Ta2TiN3 (P-62c)

Ta2TiN3 was derived from Ta2NbN3 (P-62c; itself made from TaN by substitution) by replacing Nb by Ti.

r2SCAN: meta-GGA DFT (our DFT code), gave the structure
PBEsol: plane-wave DFT (our DFT code), relaxed for itself

Computing times, on virtual CPUs of a shared AMD EPYC server
Method | k-points | One run
r2SCAN (our DFT code) | 7×7×5 | 27 s on 1 CPU
PBEsol (our DFT code) | 7×7×5 | 27 s on 1 CPU
LAK (VASP) | 7×7×5 | not given
r2SCAN-L (VASP) | 7×7×5 | not given
HISS+SOC (our DFT code) | 4×4×3 | 3.2 min on 4 CPUs
HSE06 (our DFT code) | 7×7×5 | 68 s on 4 CPUs
One run is the wall time to compute the 12-atom cell from scratch, at fixed geometry with those k-points, plus any analysis of its bands, orbitals and charges, which differs between methods.

The resistivity is only the part that phonons cause in a perfect, ordered crystal, by the Boltzmann equation with harmonic phonons and no thermal expansion. In tests, half of 74 compounds measured 1.1 to 2 times r2SCAN's value, or 1.2 to 2.1 times PBEsol's, in part from their defects. A quarter measured more, carbides often several times as much, and a few about a third less than was computed. Spin-orbit coupling is left out, and can matter with Ta: in tests with Ta, W, Re, Ir and Pt, leaving it out put the resistivity 4 to 36% low. The mean over directions is the inverse of the mean conductivity, and is near a polycrystal's value.

The crystal is hexagonal (P-62c). Its primitive cell in extended XYZ format, in Å:
12
Lattice="5.1608 0 0 -2.5804 4.4694 0 0 0 5.7344" pbc="T T T"
N 2.025 0 0
N 1.568 2.716 0
N -1.013 1.754 0
N 2.025 0 2.867
N 1.568 2.716 2.867
N -1.013 1.754 2.867
Ti 2.58 1.49 1.434
Ti 0 2.98 4.301
Ta 0 0 0
Ta 0 2.98 1.434
Ta 0 0 2.867
Ta 2.58 1.49 4.301

Property | r2SCAN | PBEsol
Formation energy (eV/atom) | −1.489 | −1.472
Volume per atom (Å³) | 11.02 | 10.85
Resistivity from phonons at 300 K (mean over directions), in μΩ cm | 26.3 | 21.5
Bulk modulus (GPa) | n/a | 300

It has no band gap in r2SCAN, and the states at the Fermi level are mainly Ta d and Ti d. It has none in HSE06 either.

At 0 K, r2SCAN finds no imaginary vibration in a supercell of 96 atoms.